BaMgTe2 (R3m)

This crystal was derived from BaCaTe2 (R3m) by replacing Ca by Mg.

Method
Structure relaxed by r2SCAN in the program VASP. Also run on that structure: the hybrid HSE06 (VASP).

Computing times, on virtual CPUs of a shared Intel Xeon server
Method | k-points | One run
r2SCAN (VASP) | 7×7×7 | 2 min on 1 CPU
MGGAC (VASP) | 7×7×7 | 2.5 min on 1 CPU
SCAN (VASP) | 7×7×7 | 3.6 min on 1 CPU
HSE06 (VASP) | 4×4×4 | 3.4 min on 2 CPUs
One run is the wall time to compute the 4-atom cell from scratch, at fixed geometry with those k-points, plus any analysis of its bands, orbitals and charges, which differs between methods. Semilocal runs correct the energies, forces and stresses of HSE06 (VASP) for a coarse k-mesh, and a single run's time leaves them out.

Spin-orbit coupling is left out of the properties listed below, though the crystal holds Te. For the thermal conductivity, force constants were fitted to randomly displaced supercells, with k-meshes of their own, for the phonons' Boltzmann equation with three-phonon, four-phonon and isotope scattering. The crystal is perfect, ordered and at its 0 K volume, and conduction and scattering by electrons are left out. With r2SCAN or PBEsol, half of about 90 measured crystals came within a fifth and nine in ten within a factor of 2, not counting the softest and most anharmonic, for which no value is given. Heat that tunnels between modes is added, by Wigner's formula. Where no program gave Born charges under r2SCAN, PBEsol's were used, which in eleven tests changed a value by up to 4%. Where vibrations are sensitive to thermal motion, as here, PBEsol has typically come out a sixth too low. A random alloy can conduct several times less than an ordered one, and tens of times less if its masses differ widely. A learned potential lacks long-range dipole forces, and is typically 10 to 25% from DFT. The HSE06 k-mesh is coarse, which can put its gap about 0.05 eV off.

Properties
Property | Method and value
Band gap (eV) | r2SCAN gives 1.78, HSE06 gives 2.11
Formation energy (eV/atom) | r2SCAN gives −1.448
Volume per atom (Å³) | r2SCAN gives 34.11
Mean lattice thermal conductivity at 300 K (W/(m K)) | r2SCAN gives 1.45

In r2SCAN the gap is indirect; the valence edge is mainly Te p. The machine-learned potential PET-MAD-S 1.6 disagrees on the mean lattice thermal conductivity at 300 K, giving 1.98 W/(m K). PBEsol in the program VASP disagrees on the mean lattice thermal conductivity at 300 K, giving 1.89 W/(m K). The hybrid RS-DDH in the program VASP has no result, as it needs a permittivity, and no sound one was reached.

Stability
At 0 K, r2SCAN finds no imaginary vibration at the zone centre.

Structure
The crystal is trigonal (R3m). Its primitive cell in JSON:
{"lattice_angstrom": [[-2.2481, 3.8938, 0.0], [2.2481, 3.8938, 0.0], [-2.2481, -1.2979, -7.7936]], "species": ["Mg", "Te", "Te", "Ba"], "fractional": [[0.8305, 0.339, 0.5085], [0.4306, 0.1388, 0.7083], [0.234, 0.5321, 0.2981], [0.9996, 0.0009, 0.0013]]}